Rh2Pt4In3Sn5 (Pm)

This crystal was built from RhPt2Sn4 (R-3m) by replacing 37.5% of the Sn by In in an ordered pattern.

How was it computed?
Structure relaxed by r2SCAN in a DFT program. Relaxed separately: the hybrid HSE06 and the machine-learned potential PET-OMat-S.

Computing times, on virtual CPUs of a shared AMD EPYC server
Method | k-points | One run
r2SCAN | 8×5×4 | 2.2 min on 2 CPUs
HSE06 | 8×5×4 | 2.7 min on 12 CPUs
PET-OMat-S | n/a | under 1 s on 1 CPU
One run is the wall time to compute the 14-atom cell from scratch, at fixed geometry with those k-points, plus any analysis of its bands, orbitals and charges, which differs between methods.

HSE06 tends to make a metal's bands too wide and its moments too large, so a GGA is often nearer to measurement. The density of states is a broadened average over interpolated bands, and can be 20% or more from the value at the Fermi level itself.

Where are the atoms?
Monoclinic, Pm (No. 6), with a = 7.281 Å, b = 4.154 Å, c = 9.905 Å, β = 104.1°
Rh 1a (0.005, 0, 0.001), 1b (0.495, 1/2, 0.002)
In 1a (0.803, 0, 0.408), 1b (0.304, 1/2, 0.404), 1a (0.624, 0, 0.865)
Sn 1a (0.198, 0, 0.591), 1b (0.696, 1/2, 0.598), 1b (0.124, 1/2, 0.866), 1b (0.873, 1/2, 0.130), 1a (0.378, 0, 0.136)
Pt 1a (0.909, 0, 0.712), 1b (0.400, 1/2, 0.713), 1a (0.094, 0, 0.286), 1b (0.597, 1/2, 0.288)

What does the calculation predict?
Property | Method and value
Formation energy (eV/atom) | r2SCAN gives −0.501, HSE06 gives −0.583, PET-OMat-S gives −0.451
Volume per atom (Å³) | r2SCAN gives 20.75, HSE06 gives 20.61, PET-OMat-S gives 21.44
Bulk modulus (GPa) | PET-OMat-S gives 103
Density of states within 0.4 eV of E_F (states/eV per atom) | r2SCAN gives 0.36, HSE06 gives 0.30

It has no band gap in r2SCAN. It has none in HSE06 either.

What is known of its stability?
At 0 K, PET-OMat-S finds no imaginary vibration in a supercell of 28 atoms. Its r2SCAN energy of mixing from RhPt2Sn4 and RhPt2In4 in the R-3m structure is −27 meV/atom.